Relaxed structures: CaFe2Si2

In CaFe2Si2, a fraction x of the Fe atoms was replaced by Co. Every composition used one cell of 10 atoms with 4 of these sites, and the atoms and the lattice relaxed.

CaFe2Si2 (Fmmm), spin-polarized, relaxed in r2SCAN (our DFT code):
{"group": "Fmmm", "cell": {"a": 5.443, "b": 5.447, "c": 10.531}, "sites": [["Ca", "4a", 0, 0, 0], ["Fe", "8f", 0.25, 0.25, 0.25], ["Si", "8i", 0, 0, 0.3813]]}

CaFe2Si2 (started in Fmmm), spin-polarized, relaxed in rVV10 (VASP):
{"group": "I4/mmm", "cell": {"a": 3.936, "c": 10.0}, "sites": [["Ca", "2a", 0, 0, 0], ["Fe", "4d", 0, 0.5, 0.25], ["Si", "4e", 0, 0, 0.3692]]}

CaFe2Si2 (Fmmm), spin-polarized, relaxed in BEEF-vdW (VASP) (doubtful):
{"group": "Fmmm", "cell": {"a": 5.548, "b": 5.549, "c": 10.007}, "sites": [["Ca", "4a", 0, 0, 0], ["Fe", "8f", 0.25, 0.25, 0.25], ["Si", "8i", 0, 0, 0.3702]]}

CaFe2Si2 (Fmmm), spin-polarized, relaxed in HSEsol (our DFT code) (doubtful):
{"group": "Fmmm", "cell": {"a": 5.481, "b": 5.483, "c": 10.584}, "sites": [["Ca", "4a", 0, 0, 0], ["Fe", "8f", 0.25, 0.25, 0.25], ["Si", "8i", 0, 0, 0.3861]]}

CaFe2Si2 (Fmmm), spin-polarized, relaxed in HSE06 (our DFT code) (doubtful):
{"group": "Fmmm", "cell": {"a": 5.622, "b": 5.623, "c": 10.613}, "sites": [["Ca", "4a", 0, 0, 0], ["Fe", "8f", 0.25, 0.25, 0.25], ["Si", "8i", 0, 0, 0.3875]]}

CaFe2Si2 (started in Fmmm), spin-polarized, relaxed in LDA (CP2K):
{"group": "I4/mmm", "cell": {"a": 3.849, "c": 9.785}, "sites": [["Ca", "2a", 0, 0, 0], ["Fe", "4d", 0, 0.5, 0.25], ["Si", "4e", 0, 0, 0.368]]}

Ca2Fe3CoSi4 (C222), spin-polarized, relaxed in PBEsol (our DFT code):
{"group": "C222", "cell": {"a": 5.521, "b": 9.681, "c": 5.528}, "sites": [["Ca", "4k", 0.25, 0.25, 0.75], ["Co", "2d", 0, 0, 0.5], ["Fe", "2a", 0, 0, 0], ["Fe", "2b", 0, 0.5, 0], ["Fe", "2c", 0, 0.5, 0.5], ["Si", "8l", 0.2493, 0.3853, 0.2502]]}

Ca2Fe3CoSi4 (C222), spin-polarized, relaxed in rVV10 (VASP):
{"group": "C222", "cell": {"a": 5.604, "b": 9.798, "c": 5.617}, "sites": [["Ca", "4k", 0.25, 0.25, 0.7501], ["Co", "2d", 0, 0, 0.5], ["Fe", "2a", 0, 0, 0], ["Fe", "2b", 0, 0.5, 0], ["Fe", "2c", 0, 0.5, 0.5], ["Si", "8l", 0.2493, 0.3844, 0.2508]]}

CaFeCoSi2 (I-4m2), relaxed in r2SCAN (our DFT code):
{"group": "I-4m2", "cell": {"a": 3.921, "c": 9.74}, "sites": [["Ca", "2a", 0, 0, 0], ["Co", "2c", 0, 0.5, 0.25], ["Fe", "2d", 0, 0.5, 0.75], ["Si", "4e", 0, 0, 0.3621]]}

CaFeCoSi2 (I-4m2), relaxed in PBEsol (our DFT code):
{"group": "I-4m2", "cell": {"a": 3.897, "c": 9.675}, "sites": [["Ca", "2a", 0, 0, 0], ["Co", "2c", 0, 0.5, 0.25], ["Fe", "2d", 0, 0.5, 0.75], ["Si", "4e", 0, 0, 0.3647]]}

CaFeCoSi2 (I-4m2), relaxed in rVV10 (VASP):
{"group": "I-4m2", "cell": {"a": 3.961, "c": 9.77}, "sites": [["Ca", "2a", 0, 0, 0], ["Co", "2c", 0, 0.5, 0.25], ["Fe", "2d", 0, 0.5, 0.75], ["Si", "4e", 0, 0, 0.3652]]}

CaFeCoSi2 (I-4m2), relaxed in BEEF-vdW (VASP):
{"group": "I-4m2", "cell": {"a": 3.955, "c": 9.737}, "sites": [["Ca", "2a", 0, 0, 0], ["Co", "2c", 0, 0.5, 0.25], ["Fe", "2d", 0, 0.5, 0.75], ["Si", "4e", 0, 0, 0.3653]]}

CaFeCoSi2 (started in I-4m2), relaxed in HSEsol (our DFT code):
{"group": "F222", "cell": {"a": 5.531, "b": 5.533, "c": 9.501}, "sites": [["Ca", "4a", 0, 0, 0], ["Co", "4c", 0.25, 0.25, 0.25], ["Fe", "4d", 0.25, 0.25, 0.75], ["Si", "8g", 0, 0, 0.3561]]}

CaFeCoSi2 (started in I-4m2), relaxed in HSE06 (our DFT code):
{"group": "F222", "cell": {"a": 5.576, "b": 5.578, "c": 9.594}, "sites": [["Ca", "4a", 0, 0, 0], ["Co", "4c", 0.25, 0.25, 0.25], ["Fe", "4d", 0.25, 0.25, 0.75], ["Si", "8g", 0, 0, 0.3552]]}

CaFeCoSi2 (I-4m2), relaxed in LDA (CP2K):
{"group": "I-4m2", "cell": {"a": 3.866, "c": 9.597}, "sites": [["Ca", "2a", 0, 0, 0], ["Co", "2c", 0, 0.5, 0.25], ["Fe", "2d", 0, 0.5, 0.75], ["Si", "4e", 0, 0, 0.3648]]}

Ca2FeCo3Si4 (C222), relaxed in PBEsol (our DFT code):
{"group": "C222", "cell": {"a": 5.474, "b": 9.746, "c": 5.474}, "sites": [["Ca", "4k", 0.25, 0.25, 0.7489], ["Co", "2b", 0, 0.5, 0], ["Co", "2c", 0, 0.5, 0.5], ["Co", "2d", 0, 0, 0.5], ["Fe", "2a", 0, 0, 0], ["Si", "8l", 0.2488, 0.1164, 0.2486]]}

Ca2FeCo3Si4 (C222), relaxed in rVV10 (VASP):
{"group": "C222", "cell": {"a": 5.567, "b": 9.843, "c": 5.567}, "sites": [["Ca", "4k", 0.25, 0.25, 0.7513], ["Co", "2a", 0, 0, 0], ["Co", "2b", 0, 0.5, 0], ["Co", "2d", 0, 0, 0.5], ["Fe", "2c", 0, 0.5, 0.5], ["Si", "8l", 0.2485, 0.3831, 0.2516]]}

Ca2FeCo3Si4 (C222), relaxed in HSE06 (our DFT code):
{"group": "C222", "cell": {"a": 5.527, "b": 9.669, "c": 5.527}, "sites": [["Ca", "4k", 0.25, 0.25, 0.7514], ["Co", "2a", 0, 0, 0], ["Co", "2b", 0, 0.5, 0], ["Co", "2d", 0, 0, 0.5], ["Fe", "2c", 0, 0.5, 0.5], ["Si", "8l", 0.2475, 0.3903, 0.2529]]}

Ca2FeCo3Si4 (C222), relaxed in LDA (CP2K):
{"group": "C222", "cell": {"a": 5.432, "b": 9.664, "c": 5.431}, "sites": [["Ca", "4k", 0.25, 0.25, 0.7508], ["Co", "2a", 0, 0, 0], ["Co", "2b", 0, 0.5, 0], ["Co", "2d", 0, 0, 0.5], ["Fe", "2c", 0, 0.5, 0.5], ["Si", "8l", 0.2488, 0.3836, 0.2513]]}

CaCo2Si2 (I4/mmm), relaxed in rVV10 (VASP):
{"group": "I4/mmm", "cell": {"a": 3.911, "c": 9.911}, "sites": [["Ca", "2a", 0, 0, 0], ["Co", "4d", 0, 0.5, 0.25], ["Si", "4e", 0, 0, 0.3688]]}

CaCo2Si2 (I4/mmm), relaxed in BEEF-vdW (VASP):
{"group": "I4/mmm", "cell": {"a": 3.906, "c": 9.871}, "sites": [["Ca", "2a", 0, 0, 0], ["Co", "4d", 0, 0.5, 0.25], ["Si", "4e", 0, 0, 0.3689]]}
